Orthorhombic RuNiPt5Al from first principles

This crystal was derived from RuNiCu5Al (Pmm2; itself made from Cu3Al by substitution) by replacing Cu by Pt.

Method
r2SCAN: meta-GGA DFT (VASP), gave the structure
SevenNet-l3i5: machine-learned potential, relaxed for itself
LDA: plane-wave DFT (GPAW), at the r2SCAN geometry

Computing times, on virtual CPUs of a shared Intel Xeon server
Method | k-points | One run
r2SCAN (VASP) | 10×8×9 | not given
LDA (GPAW) | 10×8×9 | 4.6 min on 8 CPUs
SevenNet-l3i5 | n/a | under 1 s on 1 CPU
One run is the wall time to compute the 8-atom cell from scratch, at fixed geometry with those k-points, plus any analysis of its bands, orbitals and charges, which differs between methods.

The properties listed below are for a state with no moment on Ni. Optical values are for the mean permittivity over polarisations, from direct transitions, broadened by 0.1 eV or more, and lack excitons, local fields and phonons. They have a k-mesh of their own (14×12×14), which can leave them a few per cent off. Free electrons have Gaussian fillings of 0.2 eV here, and an assumed damping of 0.1 eV. In tests on known metals, the reflectance of orange or red light was typically 5 points off, but up to 30 in coloured ones such as copper and gold. In tests on known crystals, the index and extinction at 193 nm were typically 0.1 off, and at times 0.6. The density of states is a broadened average over interpolated bands, and can be 20% or more from the value at the Fermi level itself.

Structure
data_RuNiPt5Al
_symmetry_space_group_name_H-M 'Pmm2'
_symmetry_Int_Tables_number 25
_cell_length_a 4.491
_cell_length_b 5.417
_cell_length_c 4.721
_cell_angle_alpha 90
_cell_angle_beta 90
_cell_angle_gamma 90
loop_
_atom_site_label
_atom_site_fract_x
_atom_site_fract_y
_atom_site_fract_z
Al1 0.5 0.5 0.3286
Ni1 0 0 0.6678
Pt1 0.5 0 0.3377
Pt2 0 0.2486 0.1704
Pt3 0.5 0.2548 0.8246
Ru1 0 0.5 0.6758

Stability
At 0 K, SevenNet-l3i5 finds no imaginary vibration in a supercell of 64 atoms.

Properties
Formation energy (eV/atom): r2SCAN gives −0.242, SevenNet-l3i5 gives −0.282
Volume per atom (Å³): r2SCAN gives 14.36, SevenNet-l3i5 gives 14.66
Reflectance at 589 nm (%): r2SCAN gives 65.8
Refractive index at 589 nm: r2SCAN gives 2.82
Extinction coefficient at 193 nm: r2SCAN gives 1.55
Bulk modulus (GPa): SevenNet-l3i5 gives 255
Density of states at E_F (states/eV per atom): r2SCAN gives 1.24, LDA gives 1.34

It has no band gap in r2SCAN, and the states at the Fermi level are mainly Pt d and Ni d.